Relaxed structures: Ti2Pd

In Ti2Pd, one Ti atom in 18 was replaced by Na or Au. All runs used one cell of 27 atoms, in which the atoms and the lattice relaxed.

Na substituting for Ti in Ti2Pd (I4/mmm), 1 in 18, relaxed in r2SCAN (our DFT code):
{"group": "I4mm", "cell": {"a": 9.339, "c": 9.961}, "sites": [["Na", "2a", 0, 0, 0.9794], ["Pd", "2a", 0, 0, 0.339], ["Pd", "8c", 0.1741, 0.1741, 0.8281], ["Pd", "8d", 0, 0.3339, 0.335], ["Ti", "2a", 0, 0, 0.6738], ["Ti", "8c", 0.1659, 0.1659, 0.5], ["Ti", "8c", 0.1669, 0.1669, 0.1701], ["Ti", "8d", 0, 0.3329, 0.6711], ["Ti", "8d", 0, 0.3363, 0.9976]]}

Na substituting for Ti in Ti2Pd (I4/mmm), 1 in 18, relaxed in PBEsol (our DFT code):
{"group": "I4mm", "cell": {"a": 9.293, "c": 9.816}, "sites": [["Na", "2a", 0, 0, 0.9817], ["Pd", "2a", 0, 0, 0.338], ["Pd", "8c", 0.1738, 0.1738, 0.8286], ["Pd", "8d", 0, 0.3332, 0.3345], ["Ti", "2a", 0, 0, 0.6744], ["Ti", "8c", 0.1657, 0.1657, 0.5002], ["Ti", "8c", 0.1675, 0.1675, 0.1699], ["Ti", "8d", 0, 0.3331, 0.6709], ["Ti", "8d", 0, 0.3364, 0.9975]]}

Na substituting for Ti in Ti2Pd (I4/mmm), 1 in 18, relaxed in BEEF-vdW (VASP):
{"group": "I4mm", "cell": {"a": 9.401, "c": 10.065}, "sites": [["Na", "2a", 0, 0, 0.9816], ["Pd", "2a", 0, 0, 0.338], ["Pd", "8c", 0.1732, 0.1732, 0.8285], ["Pd", "8d", 0, 0.3333, 0.3347], ["Ti", "2a", 0, 0, 0.672], ["Ti", "8c", 0.1659, 0.1659, 0.501], ["Ti", "8c", 0.1676, 0.1676, 0.169], ["Ti", "8d", 0, 0.3331, 0.6701], ["Ti", "8d", 0, 0.3369, 0.9988]]}

Na substituting for Ti in Ti2Pd (I4/mmm), 1 in 18, relaxed in r2SCAN+SOC (our DFT code):
{"group": "I4mm", "cell": {"a": 9.341, "c": 9.954}, "sites": [["Na", "2a", 0, 0, 0.9796], ["Pd", "2a", 0, 0, 0.3389], ["Pd", "8c", 0.1741, 0.1741, 0.8282], ["Pd", "8d", 0, 0.3342, 0.3349], ["Ti", "2a", 0, 0, 0.6739], ["Ti", "8c", 0.1659, 0.1659, 0.4999], ["Ti", "8c", 0.1669, 0.1669, 0.1701], ["Ti", "8d", 0, 0.3328, 0.6711], ["Ti", "8d", 0, 0.3362, 0.9977]]}

Na substituting for Ti in Ti2Pd (I4/mmm), 1 in 18, relaxed in HSE06 (our DFT code):
{"group": "I4mm", "cell": {"a": 9.249, "c": 10.124}, "sites": [["Na", "2a", 0, 0, 0.9756], ["Pd", "2a", 0, 0, 0.3428], ["Pd", "8c", 0.1754, 0.1754, 0.8264], ["Pd", "8d", 0, 0.3346, 0.3359], ["Ti", "2a", 0, 0, 0.672], ["Ti", "8c", 0.1657, 0.1657, 0.1691], ["Ti", "8c", 0.1662, 0.1662, 0.5014], ["Ti", "8d", 0, 0.3329, 0.6708], ["Ti", "8d", 0, 0.3359, 0.9988]]}

Na substituting for Ti in Ti2Pd (I4/mmm), 1 in 18, relaxed in HISS (our DFT code):
{"group": "I4mm", "cell": {"a": 9.164, "c": 10.269}, "sites": [["Na", "2a", 0, 0, 0.9729], ["Pd", "2a", 0, 0, 0.3452], ["Pd", "8c", 0.1753, 0.1753, 0.8249], ["Pd", "8d", 0, 0.3345, 0.3375], ["Ti", "2a", 0, 0, 0.6707], ["Ti", "8c", 0.1644, 0.1644, 0.1687], ["Ti", "8c", 0.1667, 0.1667, 0.502], ["Ti", "8d", 0, 0.3332, 0.6703], ["Ti", "8d", 0, 0.3352, 0.9994]]}

Au substituting for Ti in Ti2Pd (I4/mmm), 1 in 18, relaxed in r2SCAN (our DFT code):
{"group": "I4mm", "cell": {"a": 9.264, "c": 10.046}, "sites": [["Au", "2a", 0, 0, 0.9923], ["Pd", "2a", 0, 0, 0.3505], ["Pd", "8c", 0.1764, 0.1764, 0.8238], ["Pd", "8d", 0, 0.3341, 0.3362], ["Ti", "2a", 0, 0, 0.6833], ["Ti", "8c", 0.1636, 0.1636, 0.1682], ["Ti", "8c", 0.1658, 0.1658, 0.5028], ["Ti", "8d", 0, 0.3307, 0.9936], ["Ti", "8d", 0, 0.3361, 0.6689]]}

Au substituting for Ti in Ti2Pd (I4/mmm), 1 in 18, relaxed in PBEsol (our DFT code):
{"group": "I4mm", "cell": {"a": 9.23, "c": 9.874}, "sites": [["Au", "2a", 0, 0, 0.9876], ["Pd", "2a", 0, 0, 0.3493], ["Pd", "8c", 0.1791, 0.1791, 0.8248], ["Pd", "8d", 0, 0.3306, 0.3365], ["Ti", "2a", 0, 0, 0.6875], ["Ti", "8c", 0.1627, 0.1627, 0.1657], ["Ti", "8c", 0.1652, 0.1652, 0.5047], ["Ti", "8d", 0, 0.3319, 0.9927], ["Ti", "8d", 0, 0.3367, 0.6696]]}

Au substituting for Ti in Ti2Pd (I4/mmm), 1 in 18, relaxed in BEEF-vdW (VASP):
{"group": "I4mm", "cell": {"a": 9.325, "c": 10.158}, "sites": [["Au", "2a", 0, 0, 0.9945], ["Pd", "2a", 0, 0, 0.3479], ["Pd", "8c", 0.1753, 0.1753, 0.8238], ["Pd", "8d", 0, 0.3332, 0.3365], ["Ti", "2a", 0, 0, 0.6802], ["Ti", "8c", 0.1644, 0.1644, 0.1673], ["Ti", "8c", 0.1659, 0.1659, 0.5038], ["Ti", "8d", 0, 0.3316, 0.995], ["Ti", "8d", 0, 0.3364, 0.668]]}

Au substituting for Ti in Ti2Pd (I4/mmm), 1 in 18, relaxed in r2SCAN+SOC (our DFT code):
{"group": "I4mm", "cell": {"a": 9.264, "c": 10.039}, "sites": [["Au", "2a", 0, 0, 0.993], ["Pd", "2a", 0, 0, 0.3505], ["Pd", "8c", 0.1763, 0.1763, 0.8241], ["Pd", "8d", 0, 0.3341, 0.336], ["Ti", "2a", 0, 0, 0.6835], ["Ti", "8c", 0.1636, 0.1636, 0.168], ["Ti", "8c", 0.1657, 0.1657, 0.5028], ["Ti", "8d", 0, 0.3308, 0.9936], ["Ti", "8d", 0, 0.336, 0.6688]]}
